Relaxed structures: Hf2WTi2C5

The amount of B in Hf2WTi2C5 was varied, by putting it in place of one C atom (site 1 of 5) in cells of 30 and 10 atoms. In each cell the atoms and the lattice relaxed.

Hf2WTi2C5 (R3m), relaxed in r2SCAN+rVV10 (VASP):
{"group": "R3m", "cell": {"a": 3.148, "c": 38.546}, "sites": [["C", "3a", 0, 0, 0.0013], ["C", "3a", 0, 0, 0.1998], ["C", "3a", 0, 0, 0.3991], ["C", "3a", 0, 0, 0.5973], ["C", "3a", 0, 0, 0.803], ["Hf", "3a", 0, 0, 0.1002], ["Hf", "3a", 0, 0, 0.2993], ["Ti", "3a", 0, 0, 0.6998], ["Ti", "3a", 0, 0, 0.8987], ["W", "3a", 0, 0, 0.5016]]}

Hf2WTi2C5 (R3m), relaxed in revPBE (SIESTA):
{"group": "R3m", "cell": {"a": 3.177, "c": 38.919}, "sites": [["C", "3a", 0, 0, 0.1969], ["C", "3a", 0, 0, 0.4029], ["C", "3a", 0, 0, 0.6011], ["C", "3a", 0, 0, 0.8002], ["C", "3a", 0, 0, 0.9986], ["Hf", "3a", 0, 0, 0.7007], ["Hf", "3a", 0, 0, 0.9], ["Ti", "3a", 0, 0, 0.1012], ["Ti", "3a", 0, 0, 0.3003], ["W", "3a", 0, 0, 0.4982]]}

B substituting for C (site 1 of 5) in Hf2WTi2C5 (R3m), 6.67% B, relaxed in PBEsol (VASP):
30
Lattice="0.0005 5.44 0.0001 4.712 2.7205 0.0001 -1.5709 -0.9069 -12.7997" pbc="T T T"
Hf 1.546 2.706 -11.51
Hf 0.024 5.425 -11.511
Hf 3.141 5.468 -11.511
C 1.57 0.907 -10.131
C 0 3.626 -10.131
B 3.141 3.627 -10.107
Ti 0.041 1.837 -8.892
Ti 1.528 4.557 -8.894
Ti 3.141 7.205 -8.894
C -0.003 0.002 -7.674
C 1.575 2.722 -7.674
C 3.142 5.437 -7.674
W 0.002 3.63 -6.464
W 3.14 3.626 -6.468
W 1.575 6.346 -6.464
C -0.003 1.812 -5.236
C 3.141 1.818 -5.235
C 1.574 4.531 -5.235
Hf 0 0 -3.834
Hf 1.571 2.72 -3.834
Hf 3.142 5.44 -3.834
C 1.569 0.908 -2.522
C 0.001 3.625 -2.522
C 3.142 3.628 -2.521
Ti -0.001 1.813 -1.266
Ti 3.141 1.814 -1.273
Ti 1.572 4.533 -1.273
C 1.572 2.721 -0.07
C 0.001 5.438 -0.07
C 3.14 5.441 -0.07

B substituting for C (site 1 of 5) in Hf2WTi2C5 (R3m), 6.67% B, relaxed in revPBE (SIESTA):
30
Lattice="0.0005 5.518 -0.0001 4.7794 2.7594 -0.0002 -1.5928 -0.9196 -12.9869" pbc="T T T"
Hf 1.572 2.747 -11.677
Hf 0.022 5.505 -11.677
Hf 3.187 5.544 -11.677
C 1.593 0.92 -10.279
C 0 3.679 -10.279
B 3.187 3.679 -10.255
Ti 0.038 1.861 -9.024
Ti 1.555 4.62 -9.026
Ti 3.186 7.314 -9.026
C -0.001 0.001 -7.777
C 1.595 2.76 -7.777
C 3.187 5.517 -7.777
W 0.001 3.681 -6.559
W 3.184 3.678 -6.559
W 1.596 6.437 -6.56
C -0.003 1.837 -5.317
C 3.186 1.844 -5.316
C 1.597 4.596 -5.316
Hf 0 0 -3.891
Hf 1.594 2.759 -3.892
Hf 3.187 5.518 -3.891
C 1.592 0.921 -2.565
C 0.001 3.677 -2.565
C 3.188 3.68 -2.563
Ti 0 1.839 -1.286
Ti 3.187 1.841 -1.291
Ti 1.595 4.598 -1.291
C 1.595 2.76 -0.07
C 0.001 5.516 -0.07
C 3.185 5.52 -0.071

B substituting for C (site 1 of 5) in Hf2WTi2C5 (R3m), 20% B, relaxed in PBEsol (VASP):
10
Lattice="1.5718 2.7224 0 -1.5718 2.7224 0 0 -1.8149 12.9598" pbc="T T T"
Hf 0 3.63 1.223
B 0 1.815 2.715
Ti 0 0 4.049
C 0 3.63 5.22
W 0 1.815 6.45
C 0 0 7.672
Hf 0 3.63 9.08
C 0 1.815 10.388
Ti 0 0 11.634
C 0 3.63 12.847

B substituting for C (site 1 of 5) in Hf2WTi2C5 (R3m), 20% B, relaxed in r2SCAN+rVV10 (VASP):
10
Lattice="1.5801 2.7369 0 -1.5801 2.7369 0 0 -1.8246 13.0166" pbc="T T T"
Hf 0 3.649 1.236
B 0 1.825 2.724
Ti 0 0 4.059
C 0 3.649 5.252
W 0 1.825 6.482
C 0 0 7.708
Hf 0 3.649 9.117
C 0 1.825 10.421
Ti 0 0 11.689
C 0 3.649 12.903

B substituting for C (site 1 of 5) in Hf2WTi2C5 (R3m), 20% B, relaxed in revPBE (SIESTA):
10
Lattice="1.5946 2.762 0 -1.5946 2.762 0 0 -1.8413 13.1407" pbc="T T T"
Hf 0 3.683 1.248
B 0 1.841 2.752
Ti 0 0 4.1
C 0 3.683 5.301
W 0 1.841 6.538
C 0 0 7.773
Hf 0 3.683 9.207
C 0 1.841 10.528
Ti 0 0 11.8
C 0 3.683 13.028
